Relaxed structures: CsAu

In CsAu, a fraction x of the Cs atoms was replaced by K. Every composition used one cell of 8 atoms with 4 of these sites, and the atoms and the lattice relaxed.

CsAu (Pm-3m), relaxed in BLYP (Quantum ESPRESSO):
{"group": "Pm-3m", "cell": {"a": 4.547}, "sites": [["Au", "1b", 0.5, 0.5, 0.5], ["Cs", "1a", 0, 0, 0]]}

CsAu (Pm-3m), relaxed in MS2 (VASP):
{"group": "Pm-3m", "cell": {"a": 4.263}, "sites": [["Au", "1b", 0.5, 0.5, 0.5], ["Cs", "1a", 0, 0, 0]]}

CsAu (Pm-3m), relaxed in AM05 (SIESTA):
{"group": "Pm-3m", "cell": {"a": 4.23}, "sites": [["Au", "1b", 0.5, 0.5, 0.5], ["Cs", "1a", 0, 0, 0]]}

Cs3KAu4 (Im-3m), relaxed in PBEsol (VASP):
{"group": "Im-3m", "cell": {"a": 8.22}, "sites": [["Au", "8c", 0.25, 0.25, 0.25], ["Cs", "6b", 0, 0, 0.5], ["K", "2a", 0, 0, 0]]}

Cs3KAu4 (Im-3m), relaxed in MS2 (VASP):
{"group": "Im-3m", "cell": {"a": 8.384}, "sites": [["Au", "8c", 0.25, 0.25, 0.25], ["Cs", "6b", 0, 0, 0.5], ["K", "2a", 0, 0, 0]]}

Cs3KAu4 (Im-3m), relaxed in AM05 (SIESTA):
{"group": "Im-3m", "cell": {"a": 8.316}, "sites": [["Au", "8c", 0.25, 0.25, 0.25], ["Cs", "6b", 0, 0, 0.5], ["K", "2a", 0, 0, 0]]}

CsKAu2 (P4/mmm), relaxed in r2SCAN (VASP):
{"group": "P4/mmm", "cell": {"a": 5.85, "c": 4.117}, "sites": [["Au", "2e", 0, 0.5, 0.5], ["Cs", "1c", 0.5, 0.5, 0], ["K", "1a", 0, 0, 0]]}

CsKAu2 (P4/mmm), relaxed in PBEsol (VASP):
{"group": "P4/mmm", "cell": {"a": 5.728, "c": 4.027}, "sites": [["Au", "2e", 0, 0.5, 0.5], ["Cs", "1c", 0.5, 0.5, 0], ["K", "1a", 0, 0, 0]]}

CsKAu2 (P4/mmm), relaxed in BLYP (Quantum ESPRESSO):
{"group": "P4/mmm", "cell": {"a": 6.163, "c": 4.352}, "sites": [["Au", "2e", 0, 0.5, 0.5], ["Cs", "1c", 0.5, 0.5, 0], ["K", "1a", 0, 0, 0]]}

CsKAu2 (P4/mmm), relaxed in MS2 (VASP):
{"group": "P4/mmm", "cell": {"a": 5.829, "c": 4.095}, "sites": [["Au", "2e", 0, 0.5, 0.5], ["Cs", "1c", 0.5, 0.5, 0], ["K", "1a", 0, 0, 0]]}

CsKAu2 (P4/mmm), relaxed in AM05 (SIESTA):
{"group": "P4/mmm", "cell": {"a": 5.774, "c": 4.056}, "sites": [["Au", "2e", 0, 0.5, 0.5], ["Cs", "1c", 0.5, 0.5, 0], ["K", "1a", 0, 0, 0]]}

CsK3Au4 (Im-3m), relaxed in PBEsol (VASP):
{"group": "Im-3m", "cell": {"a": 7.93}, "sites": [["Au", "8c", 0.25, 0.25, 0.25], ["Cs", "2a", 0, 0, 0], ["K", "6b", 0, 0, 0.5]]}

CsK3Au4 (Im-3m), relaxed in MS2 (VASP):
{"group": "Im-3m", "cell": {"a": 8.049}, "sites": [["Au", "8c", 0.25, 0.25, 0.25], ["Cs", "2a", 0, 0, 0], ["K", "6b", 0, 0, 0.5]]}

CsK3Au4 (Im-3m), relaxed in AM05 (SIESTA):
{"group": "Im-3m", "cell": {"a": 7.969}, "sites": [["Au", "8c", 0.25, 0.25, 0.25], ["Cs", "2a", 0, 0, 0], ["K", "6b", 0, 0, 0.5]]}

KAu (Pm-3m), relaxed in r2SCAN (VASP):
{"group": "Pm-3m", "cell": {"a": 3.929}, "sites": [["Au", "1b", 0.5, 0.5, 0.5], ["K", "1a", 0, 0, 0]]}

KAu (Pm-3m), relaxed in PBEsol (VASP):
{"group": "Pm-3m", "cell": {"a": 3.874}, "sites": [["Au", "1b", 0.5, 0.5, 0.5], ["K", "1a", 0, 0, 0]]}

KAu (Pm-3m), relaxed in MS2 (VASP):
{"group": "Pm-3m", "cell": {"a": 3.926}, "sites": [["Au", "1b", 0.5, 0.5, 0.5], ["K", "1a", 0, 0, 0]]}

KAu (Pm-3m), relaxed in AM05 (SIESTA):
{"group": "Pm-3m", "cell": {"a": 3.888}, "sites": [["Au", "1b", 0.5, 0.5, 0.5], ["K", "1a", 0, 0, 0]]}
